Trigonal K2SnCl6 from first principles

K2SnCl6 was modelled from Cs2TiCl6 (P-3m1) by replacing Cs by Rb, then replacing Ti by Sn, then replacing Rb by K.

HSE06: hybrid DFT (our DFT code), gave the structure
r2SCAN: meta-GGA DFT (our DFT code), relaxed for itself
PET-MAD-S 1.6: machine-learned potential, relaxed for itself

Computing times, on virtual CPUs of a shared Intel Xeon server
Method | k-points | One run
HSE06 (our DFT code) | 5×5×5 | 50 s on 4 CPUs
r2SCAN (our DFT code) | 5×5×5 | 75 s on 1 CPU
r2SCAN+rVV10 (our DFT code) | 5×5×5 | 49 s on 1 CPU
DD-RSH-CAM (VASP) | 3×3×3 | not given
PET-MAD-S 1.6 | n/a | under 1 s on 1 CPU
One run is the wall time to compute the 9-atom cell from scratch, at fixed geometry with those k-points, plus any analysis of its bands, orbitals and charges, which differs between methods. One run of DD-RSH-CAM (VASP) leaves out the run for its permittivity.

A machine-learned potential finds that this structure, once disturbed, distorts and gains at least 7 meV per atom.

The crystal is trigonal (P-3m1). Its primitive cell in fractional coordinates:
a, b, c = 7.105, 7.105, 6.359 Å; α, β, γ = 90°, 90°, 120°
Cl 0.3263 0.1632 0.7818
Cl 0.6737 0.8368 0.2182
Cl 0.8368 0.1632 0.7818
Cl 0.1632 0.8368 0.2182
Cl 0.8368 0.6737 0.7818
Cl 0.1632 0.3263 0.2182
Sn 0 0 0
K 0.6667 0.3333 0.1889
K 0.3333 0.6667 0.8111

Sn has 6 Cl at 2.44 Å.

Band gap (eV): HSE06 gives 4.05, r2SCAN gives 2.99
Formation energy (eV/atom): HSE06 gives −1.545, r2SCAN gives −1.693, PET-MAD-S 1.6 gives −1.698
Volume per atom (Å³): HSE06 gives 30.89, r2SCAN gives 28.33, PET-MAD-S 1.6 gives 28.11
Harmonic-mean electron mass (m_e): r2SCAN gives 0.625

In HSE06 the gap is direct. The hybrid DD-RSH-CAM in the program VASP disagrees on the band gap, giving 6.41 eV. Local-orbital LDA in the program CP2K disagrees on the volume per atom, giving 25.04 Å³.

A sample of this composition has been made, with a cell that fits P21/c (Bertin et al., 2026).

At 0 K, HSE06 finds it unstable, with imaginary vibration at the zone centre (down to 43i cm⁻¹).